Relaxed structures: Mo12IrNiAl2

One point defect at a time was put into Mo12IrNiAl2: Al vacancy (site 1 of 2); N interstitial. The perfect cell has 32 atoms. Its lattice was held, and the atoms relaxed.

Mo12IrNiAl2 (Pmm2), relaxed in r2SCAN:
{"group": "Pmm2", "cell": {"a": 4.923, "b": 4.931, "c": 9.891}, "sites": [["Al", "1b", 0, 0.5, 0.7515], ["Al", "1c", 0.5, 0, 0.9978], ["Ir", "1b", 0, 0.5, 0.2517], ["Mo", "1a", 0, 0, 0.124], ["Mo", "1a", 0, 0, 0.3775], ["Mo", "1a", 0, 0, 0.6237], ["Mo", "1a", 0, 0, 0.8748], ["Mo", "2f", 0.2528, 0.5, 0.5009], ["Mo", "2f", 0.2539, 0.5, 0.0012], ["Mo", "2h", 0.5, 0.2459, 0.252], ["Mo", "2h", 0.5, 0.2502, 0.7461], ["Ni", "1c", 0.5, 0, 0.4987]]}

Mo12IrNiAl2 (Pmm2), relaxed in PBEsol:
{"group": "Pmm2", "cell": {"a": 4.898, "b": 4.904, "c": 9.838}, "sites": [["Al", "1a", 0, 0, 0.9978], ["Al", "1d", 0.5, 0.5, 0.7514], ["Ir", "1d", 0.5, 0.5, 0.2511], ["Mo", "1c", 0.5, 0, 0.124], ["Mo", "1c", 0.5, 0, 0.3775], ["Mo", "1c", 0.5, 0, 0.624], ["Mo", "1c", 0.5, 0, 0.8745], ["Mo", "2f", 0.2466, 0.5, 0.0014], ["Mo", "2f", 0.248, 0.5, 0.5005], ["Mo", "2g", 0, 0.2464, 0.2524], ["Mo", "2g", 0, 0.2501, 0.7459], ["Ni", "1a", 0, 0, 0.4993]]}

A neutral Al vacancy (site 1 of 2) in Mo12IrNiAl2 (Pmm2), 32-atom cell, relaxed in r2SCAN:
{"group": "Fmm2", "cell": {"a": 9.847, "b": 9.862, "c": 19.782}, "sites": [["Al", "4a", 0, 0, 0.1233], ["Al", "8b", 0.25, 0.25, 0.0015], ["Ir", "4a", 0, 0, 0.3757], ["Ir", "4a", 0, 0, 0.8726], ["Mo", "8c", 0, 0.2441, 0.5642], ["Mo", "8c", 0, 0.249, 0.9384], ["Mo", "8c", 0, 0.2492, 0.8109], ["Mo", "8c", 0, 0.2495, 0.6875], ["Mo", "8d", 0.1254, 0, 0.5014], ["Mo", "8d", 0.1261, 0, 0.7472], ["Mo", "8d", 0.1269, 0, 0.2499], ["Mo", "8d", 0.1271, 0, 0.9988], ["Mo", "16e", 0.2448, 0.1239, 0.6269], ["Mo", "16e", 0.2492, 0.1268, 0.3738], ["Ni", "8b", 0.25, 0.25, 0.2507]]}

A neutral Al vacancy (site 1 of 2) in Mo12IrNiAl2 (Pmm2), 32-atom cell, relaxed in PBEsol:
{"group": "Fmm2", "cell": {"a": 9.795, "b": 9.808, "c": 19.677}, "sites": [["Al", "4a", 0, 0, 0.1234], ["Al", "8b", 0.25, 0.25, 0.0015], ["Ir", "4a", 0, 0, 0.3758], ["Ir", "4a", 0, 0, 0.873], ["Mo", "8c", 0, 0.2439, 0.5642], ["Mo", "8c", 0, 0.2489, 0.6874], ["Mo", "8c", 0, 0.249, 0.9385], ["Mo", "8c", 0, 0.2496, 0.8109], ["Mo", "8d", 0.1252, 0, 0.5013], ["Mo", "8d", 0.1256, 0, 0.7474], ["Mo", "8d", 0.1265, 0, 0.25], ["Mo", "8d", 0.127, 0, 0.9989], ["Mo", "16e", 0.2448, 0.124, 0.6271], ["Mo", "16e", 0.2495, 0.1266, 0.3736], ["Ni", "8b", 0.25, 0.25, 0.2503]]}

A neutral N interstitial in Mo12IrNiAl2 (Pmm2), 32-atom cell, relaxed in r2SCAN:
33
Lattice="-4.9235 4.931 0 -4.9235 -4.931 0 4.9235 0 9.891" pbc="T T T"
Mo -3.682 2.467 0.01
Mo -7.366 -0.01 1.208
Mo -2.435 -0.009 1.196
Mo -4.902 -3.729 2.417
Ir -2.423 -2.506 2.444
Mo -4.921 3.676 2.404
Mo -4.872 -1.241 2.469
Mo -4.847 1.189 2.465
Ir -2.408 2.467 2.477
Mo -7.258 -0.012 3.692
Mo -2.472 -0.048 3.676
Ni 0.248 -0.117 4.659
Mo -1.178 -2.53 4.928
Mo -3.614 -2.417 4.904
Ni -4.938 -0.052 4.912
Mo -3.66 2.414 4.891
Mo -1.171 2.333 4.961
N -0.801 0.513 5.911
Mo -2.625 -0.042 6.176
Mo 2.532 -0.012 6.15
Mo -0.026 -1.223 7.306
Al -2.454 -2.457 7.413
Mo -4.945 -1.219 7.394
Mo -4.939 1.242 7.357
Al -2.512 2.498 7.43
Mo 0.054 1.308 7.504
Mo 2.461 0.02 8.627
Mo -2.473 -0.009 8.669
Al -4.921 0 9.841
Mo -1.199 -2.46 9.874
Mo 1.23 -2.464 9.865
Al 0.014 -0.023 9.876
Mo -1.198 2.451 9.871

A neutral N interstitial in Mo12IrNiAl2 (Pmm2), 32-atom cell, relaxed in PBEsol:
33
Lattice="-4.8977 4.904 0 -4.8977 -4.904 0 4.8977 0 9.8385" pbc="T T T"
Mo -3.657 2.456 0.016
Mo -7.328 -0.009 1.198
Mo -2.423 -0.009 1.186
Mo -4.876 -3.709 2.408
Ir -2.414 -2.49 2.428
Mo -4.896 3.656 2.392
Mo -4.85 -1.236 2.456
Mo -4.828 1.184 2.452
Ir -2.396 2.45 2.463
Mo -7.226 -0.018 3.673
Mo -2.46 -0.048 3.654
Ni 0.236 -0.115 4.638
Mo -1.175 -2.514 4.893
Mo -3.599 -2.417 4.874
Ni -4.917 -0.055 4.884
Mo -1.166 2.303 4.936
Mo -3.641 2.402 4.864
N -0.79 0.504 5.921
Mo -2.618 -0.05 6.132
Mo 2.514 -0.01 6.117
Mo -4.918 -1.202 7.35
Mo -0.028 -1.204 7.256
Mo -4.91 1.237 7.313
Al -2.434 -2.442 7.373
Al -2.495 2.482 7.386
Mo 0.07 1.312 7.481
Mo -2.455 -0.006 8.617
Mo 2.451 0.021 8.58
Mo -1.192 -2.444 9.821
Mo 1.228 -2.449 9.811
Al -4.893 0.003 9.787
Al 0.016 -0.023 9.825
Mo -1.192 2.44 9.819
